Relaxed structures: ZrN

Films of ZrN with (110) faces were cut to different thicknesses. Each has the bulk's composition, and bare surfaces. The in-plane lattice was held at the bulk's, and all atoms relaxed.

The (110) surface of ZrN (Fm-3m), 4.8 Å film, relaxed in LDA (VASP):
6
Lattice="3.2038 0 0 0 4.5309 0 0 0 16.2038" pbc="T T F"
Zr 1.602 0 6.621
N 1.602 2.265 6.574
N 0 0 8.102
Zr 0 2.265 8.102
Zr 1.602 0 9.583
N 1.602 2.265 9.63

The (110) surface of ZrN (Fm-3m), 6.4 Å film, relaxed in LDA (VASP):
8
Lattice="3.2038 0 0 0 4.5309 0 0 0 17.8058" pbc="T T F"
Zr 1.602 0 6.629
N 1.602 2.265 6.588
N 0 0 8.04
Zr 0 2.265 8.057
Zr 1.602 0 9.748
N 1.602 2.265 9.766
N 0 0 11.217
Zr 0 2.265 11.176

The (110) surface of ZrN (Fm-3m), 8.0 Å film, relaxed in LDA (VASP):
10
Lattice="3.2038 0 0 0 4.5309 0 0 0 19.4077" pbc="T T F"
Zr 1.602 0 6.648
N 1.602 2.265 6.591
Zr 0 2.265 8.016
N 0 0 8.063
Zr 1.602 0 9.704
N 1.602 2.265 9.704
N 0 0 11.345
Zr 0 2.265 11.392
Zr 1.602 0 12.76
N 1.602 2.265 12.817

The (110) surface of ZrN (Fm-3m), 9.6 Å film, relaxed in LDA (VASP):
12
Lattice="3.2038 0 0 0 4.5309 0 0 0 21.0096" pbc="T T F"
Zr 1.602 0 6.64
N 1.602 2.265 6.584
Zr 0 2.265 8.028
N 0 0 8.071
Zr 1.602 0 9.674
N 1.602 2.265 9.716
N 0 0 11.294
Zr 0 2.265 11.336
N 1.602 2.265 12.938
Zr 1.602 0 12.982
N 0 0 14.426
Zr 0 2.265 14.37
